Relaxed structures: MgCdSSe

Hydrostatic pressure was applied to MgCdSSe. The atoms and the lattice relaxed at each pressure.

MgCdSSe (P3m1), relaxed in WC (Quantum ESPRESSO):
{"group": "P3m1", "cell": {"a": 4.176, "c": 6.741}, "sites": [["Cd", "1c", "2/3", "1/3", 0.991], ["Mg", "1a", 0, 0, 0.5078], ["S", "1a", 0, 0, 0.8709], ["Se", "1c", "2/3", "1/3", 0.3821]]}

MgCdSSe (P3m1), relaxed in AM05 (SIESTA):
{"group": "P3m1", "cell": {"a": 4.207, "c": 6.777}, "sites": [["Cd", "1c", "2/3", "1/3", 0.9897], ["Mg", "1a", 0, 0, 0.5079], ["S", "1a", 0, 0, 0.8723], ["Se", "1c", "2/3", "1/3", 0.3818]]}

MgCdSSe (P3m1), at 1.5 GPa, relaxed in PBEsol (VASP):
{"group": "P3m1", "cell": {"a": 4.137, "c": 6.678}, "sites": [["Cd", "1c", "2/3", "1/3", 0.9909], ["Mg", "1a", 0, 0, 0.5076], ["S", "1a", 0, 0, 0.8707], ["Se", "1c", "2/3", "1/3", 0.3825]]}

MgCdSSe (P3m1), at 1.5 GPa, relaxed in WC (Quantum ESPRESSO):
{"group": "P3m1", "cell": {"a": 4.14, "c": 6.681}, "sites": [["Cd", "1c", "2/3", "1/3", 0.991], ["Mg", "1a", 0, 0, 0.5076], ["S", "1a", 0, 0, 0.8707], ["Se", "1c", "2/3", "1/3", 0.3824]]}

MgCdSSe (P3m1), at 1.5 GPa, relaxed in AM05 (SIESTA):
{"group": "P3m1", "cell": {"a": 4.171, "c": 6.708}, "sites": [["Cd", "1c", "2/3", "1/3", 0.9893], ["Mg", "1a", 0, 0, 0.5077], ["S", "1a", 0, 0, 0.8726], ["Se", "1c", "2/3", "1/3", 0.3822]]}

MgCdSSe (P3m1), at 3 GPa, relaxed in PBEsol (VASP):
{"group": "P3m1", "cell": {"a": 4.105, "c": 6.625}, "sites": [["Cd", "1c", "2/3", "1/3", 0.991], ["Mg", "1a", 0, 0, 0.5074], ["S", "1a", 0, 0, 0.8706], ["Se", "1c", "2/3", "1/3", 0.3828]]}

MgCdSSe (P3m1), at 3 GPa, relaxed in WC (Quantum ESPRESSO):
{"group": "P3m1", "cell": {"a": 4.108, "c": 6.628}, "sites": [["Cd", "1c", "2/3", "1/3", 0.991], ["Mg", "1a", 0, 0, 0.5074], ["S", "1a", 0, 0, 0.8706], ["Se", "1c", "2/3", "1/3", 0.3827]]}

MgCdSSe (P3m1), at 3 GPa, relaxed in AM05 (SIESTA):
{"group": "P3m1", "cell": {"a": 4.14, "c": 6.644}, "sites": [["Cd", "1c", "2/3", "1/3", 0.9889], ["Mg", "1a", 0, 0, 0.5074], ["S", "1a", 0, 0, 0.8728], ["Se", "1c", "2/3", "1/3", 0.3827]]}

MgCdSSe (P3m1), at 6 GPa, relaxed in PBEsol (VASP):
{"group": "P3m1", "cell": {"a": 4.051, "c": 6.532}, "sites": [["Cd", "1c", "2/3", "1/3", 0.991], ["Mg", "1a", 0, 0, 0.507], ["S", "1a", 0, 0, 0.8704], ["Se", "1c", "2/3", "1/3", 0.3833]]}

MgCdSSe (P3m1), at 6 GPa, relaxed in WC (Quantum ESPRESSO):
{"group": "P3m1", "cell": {"a": 4.053, "c": 6.534}, "sites": [["Cd", "1c", "2/3", "1/3", 0.9911], ["Mg", "1a", 0, 0, 0.507], ["S", "1a", 0, 0, 0.8703], ["Se", "1c", "2/3", "1/3", 0.3834]]}

MgCdSSe (P3m1), at 6 GPa, relaxed in AM05 (SIESTA):
{"group": "P3m1", "cell": {"a": 4.087, "c": 6.531}, "sites": [["Cd", "1c", "2/3", "1/3", 0.9882], ["Mg", "1a", 0, 0, 0.5067], ["S", "1a", 0, 0, 0.8732], ["Se", "1c", "2/3", "1/3", 0.3837]]}
